Computed properties of MgZr2Sn (P4/mmm)

The starting structure is a calculated one from the Alexandria database (agm001215026).

Structure relaxed by r2SCAN in our DFT code. Relaxed separately: PBEsol (our DFT code).

Computing times, on virtual CPUs of a shared AMD EPYC server
Method | k-points | One run
r2SCAN (our DFT code) | 8×8×8 | 37 s on 1 CPU
PBEsol (our DFT code) | 8×8×8 | 23 s on 1 CPU
SCAN (GPAW) | 8×8×8 | not given
rMS-RPBEl (VASP) | 8×8×8 | not given
HSE06 (our DFT code) | 7×7×7 | 42 s on 2 CPUs
HSE12s (our DFT code) | 7×7×7 | 64 s on 2 CPUs
One run is the wall time to compute the 4-atom cell from scratch, at fixed geometry with those k-points, plus any analysis of its bands, orbitals and charges, which differs between methods.

The plasma energy is the unscreened one, from the bands' slopes on the Fermi surface, which was sampled on a fine grid of its own, and not on the k-mesh. It is not the plasmon's energy, which is shifted by transitions between bands. Among metals that have been measured, Drude fits to optical data mostly come within 10% of such values for simple and noble metals. They are up to about 40% lower for transition metals and their compounds, and lower still for strongly correlated ones. The mean over directions is a root mean square. The product ρλ of resistivity and mean free path follows from the Fermi surface alone, which was sampled on a fine grid of its own, and not on the k-mesh. It assumes one mean free path λ for all electrons, and gives neither ρ nor λ by itself. The smaller it is, the less resistivity a thin film's or wire's surfaces add. As a guide to real films it is rough: among metals that have been measured, fits to resistivity against thickness match it for some, and are larger for most, at times tenfold. The mean over directions is a harmonic one.

Property | Method and value
Formation energy (eV/atom) | r2SCAN gives −0.347, PBEsol gives −0.353
Volume per atom (Å³) | r2SCAN gives 21.74, PBEsol gives 21.05
Drude plasma energy (mean over directions), in eV | r2SCAN gives 4.65, PBEsol gives 4.76
Resistivity times mean free path, ρλ (mean over directions), in 10⁻¹⁶ Ω m² | r2SCAN gives 11.6, PBEsol gives 10.7

It has no band gap in r2SCAN, and the states at the Fermi level are mainly Zr d. It has none in HSE06 or HSE12s either.

At 0 K, PBEsol finds an imaginary vibration in a supercell of 864 atoms, which may only come from too few k-points, though PBEsol in the program VASP finds no imaginary vibration at the zone centre.

The crystal is tetragonal (P4/mmm). Its primitive cell in POSCAR format:
MgZr2Sn
1.0
4.3866 0 0
0 4.3866 0
0 0 4.5186
Mg Zr Sn
1 2 1
Direct
0 0 0
0 0.5 0.5
0.5 0 0.5
0.5 0.5 0